Relaxed structures: Tl4ZrSe4

Sheets with different numbers of layers were taken from layered Tl4ZrSe4, stacked as in the bulk. Each sheet stands free in vacuum, and its atoms and in-plane lattice relaxed.

Tl4ZrSe4 (C2/m), relaxed in rev-vdW-DF2 (Quantum ESPRESSO):
{"group": "C2/m", "cell": {"a": 14.307, "b": 4.028, "c": 10.738, "beta": 122.41}, "sites": [["Se", "4i", 0.1011, 0.5, 0.941], ["Se", "4i", 0.1702, 0, 0.2841], ["Tl", "4i", 0.0846, 0.5, 0.403], ["Tl", "4i", 0.1853, 0, 0.7643], ["Zr", "2a", 0, 0, 0]]}

A sheet of Tl4ZrSe4 (C2/m), 1 layer, relaxed in r2SCAN+rVV10 (VASP):
9
Lattice="3.9589 0 0 -1.9794 9.1133 0 0 0 18.5706" pbc="T T F"
Tl 0 6.496 6.727
Se 1.979 0.242 7.426
Tl 1.979 3.313 7.464
Se 1.979 6.408 8.963
Zr 0 0 9.285
Se 0 2.706 9.608
Tl 0 5.801 11.107
Se 0 8.871 11.144
Tl 1.979 2.618 11.844

A sheet of Tl4ZrSe4 (C2/m), 1 layer, relaxed in rev-vdW-DF2 (Quantum ESPRESSO):
9
Lattice="3.9641 0 0 -1.982 9.191 0 0 0 18.5706" pbc="T T F"
Tl 0 6.622 6.658
Se 1.982 0.281 7.429
Tl 1.982 3.368 7.504
Se 1.982 6.485 8.914
Zr 0 0 9.285
Se 0 2.706 9.657
Tl 0 5.823 11.067
Se 0 8.91 11.141
Tl 1.982 2.569 11.913

A sheet of Tl4ZrSe4 (C2/m), 2 layers, relaxed in r2SCAN+rVV10 (VASP):
18
Lattice="3.9839 0 0 -1.9919 9.1348 0 0 0 25.636" pbc="T T F"
Tl 0 6.524 6.715
Se 1.992 0.275 7.424
Tl 1.992 3.34 7.538
Se 1.992 6.489 8.936
Zr 0 0.08 9.255
Se 0 2.722 9.658
Tl 0 5.701 10.992
Se 0 8.91 11.131
Tl 1.992 2.57 12.073
Tl 1.992 7.653 13.563
Se 0 1.312 14.505
Tl 0 4.522 14.644
Se 0 7.501 15.978
Zr 1.992 1.008 16.381
Se 1.992 3.734 16.7
Tl 1.992 6.883 18.098
Se 0 0.812 18.212
Tl 0 3.698 18.921

A sheet of Tl4ZrSe4 (C2/m), 2 layers, relaxed in rev-vdW-DF2 (Quantum ESPRESSO):
18
Lattice="3.9931 0 0 -1.9965 9.1963 0 0 0 25.636" pbc="T T F"
Tl 0 6.607 6.647
Se 1.997 0.297 7.395
Tl 1.997 3.369 7.539
Se 1.997 6.549 8.886
Zr 0 0.084 9.226
Se 0 2.719 9.671
Tl 0 5.72 10.951
Se 0 8.944 11.099
Tl 1.997 2.542 12.102
Tl 1.997 7.749 13.534
Se 0 1.347 14.537
Tl 0 4.571 14.685
Se 0 7.572 15.965
Zr 1.997 1.011 16.41
Se 1.997 3.743 16.75
Tl 1.997 6.923 18.097
Se 0 0.798 18.241
Tl 0 3.684 18.989
